Relaxed structures: BeHgS2

In BeHgS2, one Hg atom in 8 was replaced by Al, Ag or In. All runs used one cell of 32 atoms, in which the atoms and the lattice relaxed.

BeHgS2 (P-4m2), relaxed in PBEsol (our DFT code):
{"group": "P-4m2", "cell": {"a": 3.684, "c": 5.609}, "sites": [["Be", "1c", 0.5, 0.5, 0.5], ["Hg", "1a", 0, 0, 0], ["S", "2g", 0, 0.5, 0.694]]}

BeHgS2 (P-4m2), relaxed in SOGGA (VASP):
{"group": "P-4m2", "cell": {"a": 3.676, "c": 5.594}, "sites": [["Be", "1c", 0.5, 0.5, 0.5], ["Hg", "1a", 0, 0, 0], ["S", "2g", 0, 0.5, 0.6938]]}

BeHgS2 (P-4m2), relaxed in r2SCAN+SOC (our DFT code):
{"group": "P-4m2", "cell": {"a": 3.704, "c": 5.652}, "sites": [["Be", "1c", 0.5, 0.5, 0.5], ["Hg", "1a", 0, 0, 0], ["S", "2g", 0, 0.5, 0.695]]}

Al substituting for Hg in BeHgS2 (P-4m2), 1 in 8, relaxed in r2SCAN (our DFT code):
{"group": "I-42m", "cell": {"a": 10.463, "c": 11.33}, "sites": [["Al", "2a", 0, 0, 0], ["Be", "16j", 0.0066, 0.251, 0.2436], ["Hg", "2b", 0, 0, 0.5], ["Hg", "4c", 0, 0.5, 0], ["Hg", "8i", 0.2406, 0.2406, 0.5011], ["S", "8i", 0.1167, 0.1167, 0.8674], ["S", "8i", 0.1253, 0.1253, 0.3393], ["S", "16j", 0.1207, 0.3686, 0.6562]]}

Al substituting for Hg in BeHgS2 (P-4m2), 1 in 8, relaxed in PBEsol (our DFT code):
{"group": "I-42m", "cell": {"a": 10.393, "c": 11.21}, "sites": [["Al", "2a", 0, 0, 0], ["Be", "16j", 0.0053, 0.2503, 0.2444], ["Hg", "2b", 0, 0, 0.5], ["Hg", "4c", 0, 0.5, 0], ["Hg", "8i", 0.2428, 0.2428, 0.5012], ["S", "8i", 0.1169, 0.1169, 0.8646], ["S", "8i", 0.1248, 0.1248, 0.3413], ["S", "16j", 0.1213, 0.3698, 0.6561]]}

Al substituting for Hg in BeHgS2 (P-4m2), 1 in 8, relaxed in SOGGA (VASP):
{"group": "I-42m", "cell": {"a": 10.357, "c": 11.195}, "sites": [["Al", "2a", 0, 0, 0], ["Be", "16j", 0.0047, 0.25, 0.2439], ["Hg", "2b", 0, 0, 0.5], ["Hg", "4c", 0, 0.5, 0], ["Hg", "8i", 0.2424, 0.2424, 0.5011], ["S", "8i", 0.1171, 0.1171, 0.8645], ["S", "8i", 0.1246, 0.1246, 0.3408], ["S", "16j", 0.1213, 0.3699, 0.6562]]}

Al substituting for Hg in BeHgS2 (P-4m2), 1 in 8, relaxed in r2SCAN+SOC (our DFT code):
{"group": "I-42m", "cell": {"a": 10.462, "c": 11.283}, "sites": [["Al", "2a", 0, 0, 0], ["Be", "16j", 0.0066, 0.251, 0.2439], ["Hg", "2b", 0, 0, 0.5], ["Hg", "4c", 0, 0.5, 0], ["Hg", "8i", 0.2409, 0.2409, 0.5012], ["S", "8i", 0.1169, 0.1169, 0.8673], ["S", "8i", 0.1256, 0.1256, 0.3399], ["S", "16j", 0.1208, 0.3687, 0.6556]]}

Ag substituting for Hg in BeHgS2 (P-4m2), 1 in 8, relaxed in r2SCAN (our DFT code):
{"group": "I-42m", "cell": {"a": 10.392, "c": 11.422}, "sites": [["Ag", "2a", 0, 0, 0], ["Be", "16j", 0.0004, 0.249, 0.2525], ["Hg", "2b", 0, 0, 0.5], ["Hg", "4c", 0, 0.5, 0], ["Hg", "8i", 0.239, 0.239, 0.9987], ["S", "8i", 0.1199, 0.1199, 0.8432], ["S", "8i", 0.1278, 0.1278, 0.3515], ["S", "16j", 0.1243, 0.3736, 0.1527]]}

Ag substituting for Hg in BeHgS2 (P-4m2), 1 in 8, relaxed in PBEsol (our DFT code):
{"group": "I-42m", "cell": {"a": 10.327, "c": 11.285}, "sites": [["Ag", "2a", 0, 0, 0], ["Be", "16j", 0.0003, 0.2489, 0.2522], ["Hg", "2b", 0, 0, 0.5], ["Hg", "4c", 0, 0.5, 0], ["Hg", "8i", 0.2396, 0.2396, 0.9986], ["S", "8i", 0.1193, 0.1193, 0.844], ["S", "8i", 0.1278, 0.1278, 0.3513], ["S", "16j", 0.1244, 0.3736, 0.1528]]}

Ag substituting for Hg in BeHgS2 (P-4m2), 1 in 8, relaxed in SOGGA (VASP):
{"group": "I-42m", "cell": {"a": 10.298, "c": 11.256}, "sites": [["Ag", "2a", 0, 0, 0], ["Be", "16j", 0.0004, 0.2489, 0.2524], ["Hg", "2b", 0, 0, 0.5], ["Hg", "4c", 0, 0.5, 0], ["Hg", "8i", 0.239, 0.239, 0.9985], ["S", "8i", 0.1186, 0.1186, 0.8438], ["S", "8i", 0.1281, 0.1281, 0.3517], ["S", "16j", 0.1245, 0.3735, 0.1529]]}

Ag substituting for Hg in BeHgS2 (P-4m2), 1 in 8, relaxed in r2SCAN+SOC (our DFT code):
{"group": "I-42m", "cell": {"a": 10.388, "c": 11.374}, "sites": [["Ag", "2a", 0, 0, 0], ["Be", "16j", 0.0003, 0.2491, 0.2526], ["Hg", "2b", 0, 0, 0.5], ["Hg", "4c", 0, 0.5, 0], ["Hg", "8i", 0.239, 0.239, 0.9986], ["S", "8i", 0.1202, 0.1202, 0.8433], ["S", "8i", 0.1278, 0.1278, 0.352], ["S", "16j", 0.1242, 0.3735, 0.1522]]}

In substituting for Hg in BeHgS2 (P-4m2), 1 in 8, relaxed in r2SCAN (our DFT code):
{"group": "I-42m", "cell": {"a": 10.472, "c": 11.481}, "sites": [["Be", "16j", 0.0028, 0.2516, 0.2481], ["Hg", "2b", 0, 0, 0.5], ["Hg", "4c", 0, 0.5, 0], ["Hg", "8i", 0.2417, 0.2417, 0.5021], ["In", "2a", 0, 0, 0], ["S", "8i", 0.1241, 0.1241, 0.3428], ["S", "8i", 0.125, 0.125, 0.8534], ["S", "16j", 0.1229, 0.3727, 0.6549]]}

In substituting for Hg in BeHgS2 (P-4m2), 1 in 8, relaxed in PBEsol (our DFT code):
{"group": "I-42m", "cell": {"a": 10.418, "c": 11.326}, "sites": [["Be", "16j", 0.0014, 0.2513, 0.2505], ["Hg", "2b", 0, 0, 0.5], ["Hg", "4c", 0, 0.5, 0], ["Hg", "8i", 0.247, 0.247, 0.5012], ["In", "2a", 0, 0, 0], ["S", "8i", 0.125, 0.125, 0.3463], ["S", "8i", 0.1265, 0.1265, 0.8472], ["S", "16j", 0.1246, 0.3742, 0.6539]]}

In substituting for Hg in BeHgS2 (P-4m2), 1 in 8, relaxed in SOGGA (VASP):
{"group": "I-42m", "cell": {"a": 10.383, "c": 11.31}, "sites": [["Be", "16j", 0.0016, 0.2512, 0.25], ["Hg", "2b", 0, 0, 0.5], ["Hg", "4c", 0, 0.5, 0], ["Hg", "8i", 0.2462, 0.2462, 0.5014], ["In", "2a", 0, 0, 0], ["S", "8i", 0.1248, 0.1248, 0.3456], ["S", "8i", 0.1261, 0.1261, 0.8483], ["S", "16j", 0.1243, 0.3739, 0.6542]]}

In substituting for Hg in BeHgS2 (P-4m2), 1 in 8, relaxed in r2SCAN+SOC (our DFT code):
{"group": "I-42m", "cell": {"a": 10.468, "c": 11.431}, "sites": [["Be", "16j", 0.0027, 0.2516, 0.2488], ["Hg", "2b", 0, 0, 0.5], ["Hg", "4c", 0, 0.5, 0], ["Hg", "8i", 0.243, 0.243, 0.502], ["In", "2a", 0, 0, 0], ["S", "8i", 0.1243, 0.1243, 0.3442], ["S", "8i", 0.1252, 0.1252, 0.8524], ["S", "16j", 0.1232, 0.3731, 0.6543]]}
